Relaxed structures: RuCuAl4

In RuCuAl4, a fraction x of the Cu atoms was replaced by Co. Every composition used one cell of 12 atoms with 2 of these sites, and the atoms and the lattice relaxed.

RuCoAl4 (I4/mmm), relaxed in PBE:
{"group": "I4/mmm", "cell": {"a": 5.929, "c": 5.492}, "sites": [["Al", "8f", 0.25, 0.25, 0.25], ["Co", "2a", 0, 0, 0], ["Ru", "2b", 0, 0, 0.5]]}
